Relaxed structures: Zr2TiMoC4

In Zr2TiMoC4, one C atom in 16 (next to 2 Mo, 1 Ti and 3 Zr) was replaced by Si, P or Ge. All runs used one cell of 32 atoms, in which the atoms and the lattice relaxed.

Zr2TiMoC4 (P-1), relaxed in r2SCAN:
{"group": "P-1", "cell": {"a": 3.196, "b": 5.532, "c": 5.535, "alpha": 99.68, "beta": 106.76, "gamma": 90.0}, "sites": [["C", "2i", 0.1168, 0.8725, 0.2339], ["C", "2i", 0.3837, 0.6286, 0.7676], ["Mo", "1d", 0.5, 0, 0], ["Ti", "1c", 0, 0.5, 0], ["Zr", "2i", 0.2524, 0.2509, 0.5049]]}

Zr2TiMoC4 (P-1), relaxed in PBEsol:
{"group": "P-1", "cell": {"a": 3.169, "b": 5.489, "c": 5.491, "alpha": 99.7, "beta": 106.76, "gamma": 90.0}, "sites": [["C", "2i", 0.1165, 0.8724, 0.2333], ["C", "2i", 0.384, 0.6286, 0.7683], ["Mo", "1d", 0.5, 0, 0], ["Ti", "1c", 0, 0.5, 0], ["Zr", "2i", 0.2522, 0.2508, 0.5044]]}

Zr2TiMoC4 (P-1), relaxed in HSE06:
{"group": "P-1", "cell": {"a": 3.176, "b": 5.496, "c": 5.504, "alpha": 80.33, "beta": 73.25, "gamma": 90.0}, "sites": [["C", "2i", 0.1164, 0.8724, 0.7667], ["C", "2i", 0.384, 0.6287, 0.2316], ["Mo", "1d", 0.5, 0, 0], ["Ti", "1c", 0, 0.5, 0], ["Zr", "2i", 0.2526, 0.2507, 0.4947]]}

Zr2TiMoC4 (P-1), relaxed in HISS:
{"group": "P-1", "cell": {"a": 3.168, "b": 5.48, "c": 5.493, "alpha": 80.34, "beta": 73.25, "gamma": 89.99}, "sites": [["C", "2i", 0.1163, 0.8724, 0.767], ["C", "2i", 0.3841, 0.629, 0.2313], ["Mo", "1d", 0.5, 0, 0], ["Ti", "1c", 0, 0.5, 0], ["Zr", "2i", 0.2527, 0.2506, 0.4945]]}

Si substituting for C (next to 2 Mo, 1 Ti and 3 Zr) in Zr2TiMoC4 (P-1), 1 in 16, relaxed in r2SCAN:
32
Lattice="-4.3289 -1.6376 -5.4714 -5.3187 4.8881 0.0344 1.0068 6.5278 -5.5053" pbc="T T T"
Zr -6.305 6.508 -9.604
C -7.782 8.177 -8.896
Ti -3.817 4.85 -8.272
Ti -3.867 1.625 -7.876
C -5.204 3.241 -7.474
C -5.188 6.472 -7.52
C -5.175 9.832 -7.51
Zr -1.472 6.536 -6.876
Zr -6.766 8.152 -6.898
Zr -6.783 4.87 -6.833
C -8.205 3.302 -6.188
C -2.857 4.826 -6.228
C -2.979 8.163 -6.223
C -2.944 1.638 -6.11
Mo -4.316 6.175 -5.649
Mo -4.289 10.12 -5.61
Mo -4.305 3.38 -5.455
Mo -4.366 -0.115 -5.427
C -5.733 4.873 -4.768
C -0.434 6.556 -4.794
C -5.722 1.606 -4.741
Si -5.319 8.136 -4.739
Zr -1.954 1.59 -4.079
Zr -7.179 3.251 -4.076
Zr -1.917 4.939 -4.083
C -3.474 0 -3.459
C -3.466 3.259 -3.442
C -3.469 6.499 -3.423
Ti -4.826 1.633 -2.739
Ti -4.812 4.923 -2.747
C -0.886 1.649 -1.996
Zr -2.45 3.262 -1.341

Si substituting for C (next to 2 Mo, 1 Ti and 3 Zr) in Zr2TiMoC4 (P-1), 1 in 16, relaxed in PBEsol:
32
Lattice="-4.2833 -1.6275 -5.4368 -5.2607 4.8504 0.0348 0.9926 6.4731 -5.4633" pbc="T T T"
Zr -6.24 6.453 -9.538
C -7.721 8.096 -8.84
Ti -3.785 4.808 -8.216
Ti -3.825 1.612 -7.815
C -5.132 6.417 -7.481
C -5.125 9.749 -7.46
C -5.152 3.214 -7.428
Zr -6.704 4.832 -6.789
Zr -1.455 6.478 -6.824
Zr -6.685 8.08 -6.849
C -8.12 3.282 -6.152
C -2.826 4.772 -6.185
C -2.99 8.092 -6.159
C -2.914 1.621 -6.056
Mo -4.254 6.12 -5.616
Mo -4.234 10.041 -5.565
Mo -4.321 -0.08 -5.392
Mo -4.258 3.316 -5.412
C -0.428 6.505 -4.759
C -5.652 1.594 -4.716
C -5.669 4.83 -4.738
Si -5.218 8.065 -4.688
Zr -7.11 3.228 -4.052
Zr -1.904 4.895 -4.055
Zr -1.929 1.574 -4.041
C -3.437 0.001 -3.432
C -3.428 3.23 -3.412
C -3.455 6.463 -3.415
Ti -4.781 1.618 -2.715
Ti -4.769 4.881 -2.729
C -0.878 1.634 -1.982
Zr -2.428 3.237 -1.336

Si substituting for C (next to 2 Mo, 1 Ti and 3 Zr) in Zr2TiMoC4 (P-1), 1 in 16, relaxed in HSE06:
32
Lattice="-4.3012 -1.6306 -5.4364 -5.2881 4.8624 0.0383 1.0043 6.4923 -5.4709" pbc="T T T"
Zr -6.259 6.47 -9.54
C -7.742 8.126 -8.837
Ti -3.789 4.821 -8.22
Ti -3.845 1.619 -7.808
C -5.152 6.435 -7.472
C -5.14 9.779 -7.458
C -5.171 3.223 -7.421
Zr -6.745 4.843 -6.789
Zr -1.463 6.5 -6.832
Zr -6.72 8.106 -6.849
C -8.152 3.285 -6.151
C -2.831 4.793 -6.192
C -2.979 8.117 -6.176
C -2.927 1.627 -6.065
Mo -4.282 6.128 -5.616
Mo -4.257 10.077 -5.568
Mo -4.338 -0.129 -5.393
Mo -4.278 3.377 -5.417
C -0.433 6.519 -4.762
C -5.681 1.598 -4.709
C -5.701 4.849 -4.736
Si -5.244 8.087 -4.7
Zr -1.937 1.582 -4.053
Zr -1.899 4.912 -4.06
Zr -7.135 3.231 -4.048
C -3.455 0 -3.438
C -3.45 3.243 -3.419
C -3.46 6.473 -3.411
Ti -4.8 1.624 -2.724
Ti -4.786 4.897 -2.729
C -0.878 1.639 -1.979
Zr -2.441 3.244 -1.329

Si substituting for C (next to 2 Mo, 1 Ti and 3 Zr) in Zr2TiMoC4 (P-1), 1 in 16, relaxed in HISS:
32
Lattice="-4.2937 -1.6252 -5.4232 -5.2793 4.8481 0.038 1.0024 6.4733 -5.4583" pbc="T T T"
Zr -6.248 6.454 -9.518
C -7.726 8.106 -8.816
Ti -3.78 4.807 -8.201
Ti -3.839 1.613 -7.787
C -5.142 6.415 -7.451
C -5.159 3.214 -7.398
C -5.129 9.753 -7.438
Zr -6.738 4.831 -6.776
Zr -1.463 6.484 -6.818
Zr -6.709 8.081 -6.83
C -2.829 4.781 -6.178
C -2.97 8.092 -6.165
C -2.922 1.623 -6.055
C -8.14 3.276 -6.136
Mo -4.278 6.107 -5.603
Mo -4.255 10.052 -5.558
Mo -4.327 -0.139 -5.38
Mo -4.276 3.375 -5.408
C -0.432 6.497 -4.751
C -5.674 1.594 -4.696
C -5.69 4.836 -4.725
Si -5.232 8.065 -4.688
Zr -1.932 1.581 -4.046
Zr -7.122 3.219 -4.036
Zr -1.893 4.895 -4.048
C -3.453 -0.002 -3.433
C -3.445 3.235 -3.413
C -3.454 6.452 -3.403
Ti -4.79 1.62 -2.721
Ti -4.777 4.885 -2.723
C -0.877 1.633 -1.973
Zr -2.437 3.233 -1.324

P substituting for C (next to 2 Mo, 1 Ti and 3 Zr) in Zr2TiMoC4 (P-1), 1 in 16, relaxed in r2SCAN:
32
Lattice="-4.3575 -1.6284 -5.4585 -5.346 4.8703 0.0255 0.9977 6.4989 -5.4827" pbc="T T T"
Zr -6.319 6.487 -9.575
C -7.827 8.161 -8.91
Ti -3.847 4.861 -8.242
Ti -3.866 8.128 -8.185
Ti -3.889 1.603 -7.944
C -5.237 3.231 -7.467
C -5.227 6.468 -7.492
C -5.213 9.771 -7.496
Zr -6.845 8.125 -6.902
Zr -6.82 4.858 -6.814
Zr -1.47 6.5 -6.849
C -8.258 3.275 -6.162
C -2.897 4.829 -6.199
C -2.971 8.125 -6.198
C -2.975 1.63 -6.122
Mo -4.337 6.2 -5.579
Mo -4.344 3.376 -5.466
Mo -4.296 10.033 -5.515
Mo -4.382 -0.13 -5.429
C -5.767 4.87 -4.751
C -0.438 6.522 -4.768
P -5.548 8.104 -4.753
C -5.74 1.606 -4.742
Zr -2.008 1.574 -4.077
Zr -7.199 3.246 -4.072
Zr -1.944 4.925 -4.062
C -3.498 -0.012 -3.44
C -3.481 3.252 -3.432
C -3.482 6.467 -3.413
Ti -4.842 4.888 -2.736
C -0.885 1.633 -2.001
Zr -2.449 3.245 -1.342

P substituting for C (next to 2 Mo, 1 Ti and 3 Zr) in Zr2TiMoC4 (P-1), 1 in 16, relaxed in PBEsol:
32
Lattice="-4.3186 -1.6146 -5.4213 -5.2943 4.8308 0.0216 0.9824 6.4442 -5.4404" pbc="T T T"
Zr -6.263 6.434 -9.506
C -7.771 8.085 -8.848
Ti -3.822 4.819 -8.177
Ti -3.835 8.058 -8.13
Ti -3.848 1.595 -7.897
C -5.189 3.207 -7.416
C -5.178 6.414 -7.449
C -5.172 9.69 -7.443
Zr -6.776 8.054 -6.853
Zr -6.751 4.822 -6.769
Zr -1.46 6.446 -6.797
C -2.877 4.782 -6.155
C -2.955 1.613 -6.069
C -8.184 3.254 -6.126
C -2.977 8.057 -6.14
Mo -4.285 6.163 -5.534
Mo -4.258 9.939 -5.487
Mo -4.342 -0.091 -5.397
Mo -4.309 3.311 -5.421
C -5.676 1.597 -4.715
C -5.709 4.826 -4.72
C -0.43 6.468 -4.735
P -5.49 8.04 -4.717
Zr -1.98 1.561 -4.038
Zr -7.147 3.223 -4.048
Zr -1.934 4.88 -4.036
C -3.471 -0.01 -3.413
C -3.45 3.223 -3.405
C -3.462 6.423 -3.396
Ti -4.801 4.847 -2.717
C -0.878 1.619 -1.989
Zr -2.429 3.221 -1.339

P substituting for C (next to 2 Mo, 1 Ti and 3 Zr) in Zr2TiMoC4 (P-1), 1 in 16, relaxed in HSE06:
32
Lattice="-4.3346 -1.619 -5.4255 -5.3189 4.8441 0.0256 0.9901 6.461 -5.4476" pbc="T T T"
Zr -6.286 6.45 -9.515
C -7.793 8.114 -8.856
Ti -3.828 4.834 -8.192
Ti -3.85 8.081 -8.134
Ti -3.871 1.596 -7.888
C -5.21 3.213 -7.42
C -5.199 6.432 -7.445
C -5.186 9.717 -7.449
Zr -6.815 8.079 -6.858
Zr -6.788 4.833 -6.772
Zr -1.465 6.462 -6.804
C -2.88 4.798 -6.161
C -2.97 8.077 -6.156
C -2.967 1.62 -6.082
C -8.214 3.259 -6.125
Mo -4.312 6.156 -5.546
Mo -4.276 9.986 -5.472
Mo -4.358 -0.141 -5.4
Mo -4.322 3.368 -5.435
C -5.704 1.598 -4.714
C -5.74 4.847 -4.72
C -0.44 6.484 -4.735
P -5.507 8.056 -4.724
Zr -1.998 1.567 -4.053
Zr -7.158 3.228 -4.046
Zr -1.93 4.895 -4.038
C -3.482 -0.013 -3.421
C -3.467 3.235 -3.41
C -3.472 6.432 -3.396
Ti -4.817 4.861 -2.723
C -0.877 1.623 -1.987
Zr -2.443 3.226 -1.332

P substituting for C (next to 2 Mo, 1 Ti and 3 Zr) in Zr2TiMoC4 (P-1), 1 in 16, relaxed in HISS:
32
Lattice="-4.3266 -1.6153 -5.4128 -5.3098 4.831 0.0267 0.9893 6.4431 -5.4347" pbc="T T T"
Zr -6.273 6.433 -9.493
C -7.777 8.095 -8.837
Ti -3.818 4.823 -8.175
Ti -3.842 8.061 -8.112
Ti -3.865 1.588 -7.869
C -5.199 3.203 -7.399
C -5.189 6.413 -7.422
C -5.173 9.691 -7.429
Zr -6.779 4.82 -6.758
Zr -1.46 6.445 -6.789
Zr -6.805 8.057 -6.841
C -2.961 1.614 -6.073
C -8.201 3.249 -6.106
C -2.876 4.787 -6.146
C -2.959 8.053 -6.144
Mo -4.306 6.133 -5.536
Mo -4.348 -0.153 -5.387
Mo -4.318 3.369 -5.428
Mo -4.268 9.967 -5.449
C -5.695 1.593 -4.701
C -5.728 4.836 -4.709
C -0.439 6.465 -4.722
P -5.498 8.033 -4.712
Zr -2 1.564 -4.047
Zr -7.138 3.217 -4.034
Zr -1.927 4.881 -4.024
C -3.477 -0.015 -3.415
C -3.462 3.228 -3.402
C -3.465 6.411 -3.387
Ti -4.808 4.846 -2.718
C -0.875 1.618 -1.981
Zr -2.438 3.213 -1.325

Ge substituting for C (next to 2 Mo, 1 Ti and 3 Zr) in Zr2TiMoC4 (P-1), 1 in 16, relaxed in r2SCAN:
32
Lattice="-4.3434 -1.6386 -5.4716 -5.3377 4.8897 0.0359 1.0125 6.5309 -5.5075" pbc="T T T"
Zr -6.311 6.513 -9.61
C -7.797 8.194 -8.916
Ti -3.824 4.865 -8.281
Ti -3.874 1.614 -7.889
C -5.219 3.242 -7.473
C -5.199 6.479 -7.518
C -5.185 9.83 -7.511
Zr -1.461 6.533 -6.873
Zr -6.81 8.157 -6.927
Zr -6.8 4.876 -6.829
C -8.227 3.299 -6.183
C -2.868 4.833 -6.23
C -2.96 8.166 -6.23
C -2.957 1.637 -6.116
Mo -4.316 6.179 -5.642
Mo -4.278 10.124 -5.591
Mo -4.321 3.384 -5.467
Mo -4.376 -0.121 -5.434
C -5.747 4.884 -4.767
C -0.427 6.552 -4.793
C -5.736 1.607 -4.743
Ge -5.436 8.14 -4.738
Zr -1.995 1.573 -4.073
Zr -7.187 3.254 -4.076
Zr -1.946 4.958 -4.069
C -3.49 -0.009 -3.454
C -3.478 3.261 -3.44
C -3.475 6.501 -3.415
Ti -4.844 1.634 -2.723
Ti -4.828 4.919 -2.745
C -0.885 1.645 -1.995
Zr -2.449 3.261 -1.341

Ge substituting for C (next to 2 Mo, 1 Ti and 3 Zr) in Zr2TiMoC4 (P-1), 1 in 16, relaxed in HSE06:
32
Lattice="-4.3156 -1.6312 -5.4373 -5.3067 4.8644 0.0391 1.009 6.4959 -5.4736" pbc="T T T"
Zr -6.268 6.476 -9.548
C -7.756 8.146 -8.857
Ti -3.797 4.835 -8.229
Ti -3.852 1.61 -7.821
C -5.163 6.441 -7.471
C -5.149 9.78 -7.461
C -5.185 3.224 -7.421
Zr -6.763 8.112 -6.878
Zr -6.762 4.85 -6.787
Zr -1.452 6.499 -6.83
C -2.843 4.801 -6.194
C -2.957 8.121 -6.187
C -2.941 1.627 -6.072
C -8.175 3.285 -6.147
Mo -4.285 6.132 -5.611
Mo -4.251 10.084 -5.552
Mo -4.346 -0.135 -5.402
Mo -4.296 3.376 -5.431
C -0.428 6.516 -4.76
C -5.695 1.6 -4.712
C -5.714 4.86 -4.736
Ge -5.368 8.093 -4.703
Zr -1.976 1.566 -4.048
Zr -7.144 3.235 -4.048
Zr -1.927 4.93 -4.047
C -3.471 -0.009 -3.435
C -3.462 3.244 -3.418
C -3.463 6.471 -3.401
Ti -4.816 1.626 -2.709
Ti -4.8 4.896 -2.727
C -0.877 1.636 -1.979
Zr -2.441 3.244 -1.329

Ge substituting for C (next to 2 Mo, 1 Ti and 3 Zr) in Zr2TiMoC4 (P-1), 1 in 16, relaxed in HISS:
32
Lattice="-4.3098 -1.6265 -5.4235 -5.2996 4.8513 0.0388 1.0068 6.4776 -5.4591" pbc="T T T"
Zr -6.258 6.46 -9.524
C -7.742 8.129 -8.835
Ti -3.789 4.823 -8.208
Ti -3.848 1.602 -7.804
C -5.175 3.214 -7.396
C -5.155 6.422 -7.447
C -5.14 9.756 -7.439
Zr -6.757 8.089 -6.859
Zr -6.758 4.837 -6.772
Zr -1.451 6.483 -6.813
C -2.842 4.791 -6.179
C -2.949 8.096 -6.173
C -2.939 1.621 -6.063
C -8.165 3.274 -6.129
Mo -4.283 6.112 -5.596
Mo -4.25 10.062 -5.532
Mo -4.336 -0.146 -5.388
Mo -4.297 3.378 -5.424
C -5.69 1.596 -4.698
C -5.705 4.848 -4.724
C -0.428 6.495 -4.746
Ge -5.365 8.072 -4.694
Zr -1.975 1.565 -4.042
Zr -7.131 3.224 -4.035
Zr -1.924 4.913 -4.034
C -3.469 -0.011 -3.429
C -3.459 3.237 -3.41
C -3.455 6.448 -3.391
Ti -4.808 1.624 -2.704
Ti -4.792 4.882 -2.72
C -0.875 1.63 -1.972
Zr -2.438 3.232 -1.323
